Tetragonal Sr3CaZn2 from first principles

The starting structure is a calculated one from the Alexandria database (agm005676898).

We optimised the atoms and lattice with plane-wave r2SCAN in our DFT code, keeping the symmetry. We then ran the hybrid HSE06 (our DFT code) on the result. For comparison we relaxed it with PBEsol (our DFT code) and the machine-learned potential PET-OMat-S.

Computing times, on virtual CPUs of a shared AMD EPYC server
Method | k-points | One run
r2SCAN (our DFT code) | 9×9×3 | 39 s on 1 CPU
r2SCAN (VASP) | 9×9×3 | not given
PBEsol (our DFT code) | 9×9×3 | 19 s on 1 CPU
r2SCAN+SOC (our DFT code) | 9×9×3 | 63 s on 1 CPU
HSE06 (our DFT code) | 9×9×3 | 86 s on 6 CPUs
HSE12s (our DFT code) | 9×9×3 | 65 s on 6 CPUs
PET-OMat-S | n/a | under 1 s on 1 CPU
One run is the wall time to compute the 6-atom cell from scratch, at fixed geometry with those k-points, plus any analysis of its bands, orbitals and charges, which differs between methods.

HSE06 tends to make a metal's bands too wide and its moments too large, so a GGA is often nearer to measurement. The density of states is a broadened average over interpolated bands, and can be 20% or more from the value at the Fermi level itself.

The crystal is tetragonal (P4/mmm). Its primitive cell in POSCAR format:
Sr3CaZn2
1.0
3.9282 0 0
0 3.9282 0
0 0 13.8891
Ca Zn Sr
1 2 3
Direct
0.5 0.5 0.5
0.5 0.5 0.1422
0.5 0.5 0.8578
0 0 0
0 0 0.2747
0 0 0.7253

Formation energy (eV/atom): r2SCAN gives −0.117, PBEsol gives −0.099, PET-OMat-S gives −0.129
Volume per atom (Å³): r2SCAN gives 35.72, PBEsol gives 33.72, PET-OMat-S gives 35.98
Bulk modulus (GPa): PBEsol gives 22, PET-OMat-S gives 18
Density of states at E_F (states/eV per atom): r2SCAN gives 0.83, HSE06 gives 0.72, PBEsol gives 0.82
Shear modulus (GPa): PBEsol gives 15, PET-OMat-S gives 13
Debye temperature from elasticity (K): PBEsol gives 209, PET-OMat-S gives 195
Highest phonon at Γ (cm⁻¹): PBEsol gives 131, PET-OMat-S gives 126

It has no band gap in r2SCAN. It has none in HSE06 or HSE12s either.

At 0 K, PBEsol finds no imaginary vibration at the zone centre.